Tetragonal CoPtNi3Al3 from first principles

The starting structure is that of NiAl (Pm-3m), with 1/4 of the Al replaced by Pt and 1/4 of the Ni replaced by Co in one ordered arrangement.

r2SCAN: meta-GGA DFT (our DFT code), gave the structure
HSE06: hybrid DFT (our DFT code), at the r2SCAN geometry
PBEsol: plane-wave DFT (our DFT code), relaxed for itself
PET-OMat-S: machine-learned potential, relaxed for itself

Computing times, on virtual CPUs of a shared AMD EPYC server
Method | k-points | One run
r2SCAN (our DFT code) | 13×13×3 | 60 s on 1 CPU
r2SCAN (VASP) | 13×13×3 | not given
PBEsol (our DFT code) | 13×13×3 | 33 s on 1 CPU
r2SCAN+rVV10 (our DFT code) | 13×13×3 | 34 s on 1 CPU
HSE06 (our DFT code) | 12×12×3 | 54 s on 6 CPUs
PET-OMat-S | n/a | under 1 s on 1 CPU
One run is the wall time to compute the 8-atom cell from scratch, at fixed geometry with those k-points, plus any analysis of its bands, orbitals and charges, which differs between methods.

The properties listed below are for a state with no moment on Co or Ni. HSE06 tends to make a metal's bands too wide and its moments too large, so a GGA is often nearer to measurement. The density of states is a broadened average over interpolated bands, and can be 20% or more from the value at the Fermi level itself.

The crystal is tetragonal, P4mm (No. 99), with a = 2.832 Å, c = 11.829 Å. Its sites are Al 1b (1/2, 1/2, 0.3805), 1b (1/2, 1/2, 0.6269), 1b (1/2, 1/2, 0.8677); Co 1a (0, 0, 0.7451); Ni 1a (0, 0, 0.9812), 1a (0, 0, 0.2680), 1a (0, 0, 0.5055); Pt 1b (1/2, 1/2, 0.1251).

Property | r2SCAN | HSE06 | PBEsol | PET-OMat-S
Formation energy (eV/atom) | −0.503 | n/a | −0.525 | −0.516
Volume per atom (Å³) | 11.86 | n/a | 11.81 | 12.19
Bulk modulus (GPa) | n/a | n/a | 198 | 177
Density of states at E_F (states/eV per atom) | 0.54 | 0.34 | 0.60 | n/a
Shear modulus (GPa) | n/a | n/a | 73 | 63
Debye temperature from elasticity (K) | n/a | n/a | 417 | 390

It has no band gap in r2SCAN. It has none in HSE06 either. The force field EAM has no result, as it relaxes the parent to another structure.

At 0 K, PBEsol finds no imaginary vibration at the zone centre, though PET-OMat-S finds it unstable, with imaginary vibration in a supercell of 32 atoms (down to 26i cm⁻¹).